Relaxed structures: LaScO3

Hydrostatic pressure was applied to LaScO3. The atoms and the lattice relaxed at each pressure.

LaScO3 (P3m1), unstable to distortion according to a learned potential, relaxed in SCAN (GPAW):
{"group": "P3m1", "cell": {"a": 3.693, "c": 5.869}, "sites": [["La", "1a", 0, 0, 0.2115], ["O", "1a", 0, 0, 0.6873], ["O", "1b", "1/3", "2/3", 0.3821], ["O", "1c", "2/3", "1/3", 0.9985], ["Sc", "1b", "1/3", "2/3", 0.7206]]}

LaScO3 (P3m1), at 1.5 GPa, relaxed in r2SCAN (VASP):
{"group": "P3m1", "cell": {"a": 3.688, "c": 5.822}, "sites": [["La", "1a", 0, 0, 0.2138], ["O", "1a", 0, 0, 0.6854], ["O", "1b", "1/3", "2/3", 0.3808], ["O", "1c", "2/3", "1/3", 0.9958], ["Sc", "1b", "1/3", "2/3", 0.7242]]}

LaScO3 (P3m1), at 1.5 GPa, relaxed in PBEsol (VASP):
{"group": "P3m1", "cell": {"a": 3.671, "c": 5.737}, "sites": [["La", "1a", 0, 0, 0.2136], ["O", "1a", 0, 0, 0.6855], ["O", "1b", "1/3", "2/3", 0.3798], ["O", "1c", "2/3", "1/3", 0.9959], ["Sc", "1b", "1/3", "2/3", 0.7252]]}

LaScO3 (P3m1), at 1.5 GPa, relaxed in WC (GPAW):
{"group": "P3m1", "cell": {"a": 3.672, "c": 5.742}, "sites": [["La", "1a", 0, 0, 0.2133], ["O", "1a", 0, 0, 0.6861], ["O", "1b", "1/3", "2/3", 0.3808], ["O", "1c", "2/3", "1/3", 0.9948], ["Sc", "1b", "1/3", "2/3", 0.7251]]}

LaScO3 (P3m1), at 1.5 GPa, relaxed in SCAN (GPAW):
{"group": "P3m1", "cell": {"a": 3.685, "c": 5.83}, "sites": [["La", "1a", 0, 0, 0.2117], ["O", "1a", 0, 0, 0.6871], ["O", "1b", "1/3", "2/3", 0.3818], ["O", "1c", "2/3", "1/3", 0.9977], ["Sc", "1b", "1/3", "2/3", 0.7219]]}

LaScO3 (P3m1), at 3 GPa, relaxed in r2SCAN (VASP):
{"group": "P3m1", "cell": {"a": 3.68, "c": 5.783}, "sites": [["La", "1a", 0, 0, 0.2144], ["O", "1a", 0, 0, 0.685], ["O", "1b", "1/3", "2/3", 0.3806], ["O", "1c", "2/3", "1/3", 0.9941], ["Sc", "1b", "1/3", "2/3", 0.7259]]}

LaScO3 (P3m1), at 3 GPa, relaxed in WC (GPAW):
{"group": "P3m1", "cell": {"a": 3.664, "c": 5.704}, "sites": [["La", "1a", 0, 0, 0.2137], ["O", "1a", 0, 0, 0.6859], ["O", "1b", "1/3", "2/3", 0.3806], ["O", "1c", "2/3", "1/3", 0.9932], ["Sc", "1b", "1/3", "2/3", 0.7267]]}

LaScO3 (P3m1), at 3 GPa, relaxed in SCAN (GPAW):
{"group": "P3m1", "cell": {"a": 3.675, "c": 5.783}, "sites": [["La", "1a", 0, 0, 0.2137], ["O", "1a", 0, 0, 0.6861], ["O", "1b", "1/3", "2/3", 0.3816], ["O", "1c", "2/3", "1/3", 0.9934], ["Sc", "1b", "1/3", "2/3", 0.7251]]}

LaScO3 (P3m1), at 4.5 GPa, relaxed in r2SCAN (VASP):
{"group": "P3m1", "cell": {"a": 3.672, "c": 5.746}, "sites": [["La", "1a", 0, 0, 0.2149], ["O", "1a", 0, 0, 0.6848], ["O", "1b", "1/3", "2/3", 0.3803], ["O", "1c", "2/3", "1/3", 0.9927], ["Sc", "1b", "1/3", "2/3", 0.7273]]}

LaScO3 (P3m1), at 4.5 GPa, relaxed in PBEsol (VASP):
{"group": "P3m1", "cell": {"a": 3.655, "c": 5.663}, "sites": [["La", "1a", 0, 0, 0.2144], ["O", "1a", 0, 0, 0.6852], ["O", "1b", "1/3", "2/3", 0.3793], ["O", "1c", "2/3", "1/3", 0.9928], ["Sc", "1b", "1/3", "2/3", 0.7283]]}

LaScO3 (P3m1), at 4.5 GPa, relaxed in WC (GPAW):
{"group": "P3m1", "cell": {"a": 3.656, "c": 5.669}, "sites": [["La", "1a", 0, 0, 0.214], ["O", "1a", 0, 0, 0.6857], ["O", "1b", "1/3", "2/3", 0.3804], ["O", "1c", "2/3", "1/3", 0.9918], ["Sc", "1b", "1/3", "2/3", 0.7281]]}

LaScO3 (P3m1), at 4.5 GPa, relaxed in SCAN (GPAW):
{"group": "P3m1", "cell": {"a": 3.667, "c": 5.747}, "sites": [["La", "1a", 0, 0, 0.2144], ["O", "1a", 0, 0, 0.6856], ["O", "1b", "1/3", "2/3", 0.3815], ["O", "1c", "2/3", "1/3", 0.992], ["Sc", "1b", "1/3", "2/3", 0.7266]]}
